Relaxed structures: SiC7

In strained SiC7, one C atom in 28 (site 1 of 3) was replaced by H or B. All runs used one cell of 32 atoms, in which the atoms and the lattice normal to the strained plane relaxed.

H substituting for C (site 1 of 3) in SiC7 (P-42m), under +0.8% of biaxial strain in the (001) plane, 1 in 28, relaxed in PBE (GPAW):
32
Lattice="-3.9013 -3.7826 -3.7589 -3.9013 3.9013 -3.8789 3.7826 3.9013 -3.7589" pbc="T T T"
Si -3.988 3.988 -9.534
H -1.57 1.57 -8.952
C -4.975 1.153 -8.475
C -2.97 2.97 -8.478
C -1.153 4.975 -8.475
C -3.917 2.059 -7.578
C -2.059 3.917 -7.578
C -6.688 1.125 -6.745
C -2.844 1.102 -6.741
C -1.102 2.844 -6.741
C -1.125 6.688 -6.745
Si -3.879 0.047 -5.698
C -5.817 1.977 -5.727
C -2.003 2.003 -5.714
Si -0.047 3.879 -5.698
C -1.977 5.817 -5.727
C -1.102 1.102 -4.659
C -2.901 2.901 -4.723
C -2.813 -0.966 -4.644
C 0.966 2.813 -4.644
C -3.903 1.932 -3.853
C -1.932 3.903 -3.853
C -3.696 -1.891 -3.776
C -1.945 0.078 -3.771
C -0.078 1.945 -3.771
C 1.891 3.696 -3.776
C -2.89 1.079 -2.984
C -1.079 2.89 -2.984
C -1.045 -0.924 -2.778
C 0.924 1.045 -2.778
C -2.056 2.056 -2.111
Si -0.212 0.212 -1.474

B substituting for C (site 1 of 3) in SiC7 (P-42m), under +0.8% of biaxial strain in the (001) plane, 1 in 28, relaxed in PBE (GPAW):
32
Lattice="-3.8499 -3.8341 -3.8084 -3.8499 3.8499 -3.8244 3.8341 3.8499 -3.8084" pbc="T T T"
C -4.886 1.044 -8.518
C -2.847 2.847 -8.508
C -1.044 4.886 -8.518
B -1.113 1.113 -8.443
C -3.845 1.938 -7.629
C -1.938 3.845 -7.629
C -6.648 1.05 -6.737
C -2.841 1.054 -6.725
C -1.054 2.841 -6.725
C -1.05 6.648 -6.737
Si -3.853 -0.008 -5.72
Si -0.013 0.013 -5.731
C -5.768 1.921 -5.723
C -1.933 1.933 -5.732
Si 0.008 3.853 -5.72
C -1.921 5.768 -5.723
C -2.801 -1.008 -4.692
C -1.037 1.037 -4.703
C -2.829 2.829 -4.702
C 1.008 2.801 -4.692
C -3.77 -1.906 -3.805
C -1.922 0.015 -3.824
C -3.855 1.916 -3.827
C -0.015 1.922 -3.824
C 1.906 3.77 -3.805
C -1.916 3.855 -3.827
C -2.83 1.043 -2.95
C -1.043 2.83 -2.95
C -1.041 -1.014 -2.914
C 1.014 1.041 -2.914
C -1.936 1.936 -1.982
Si -0.006 0.006 -1.896
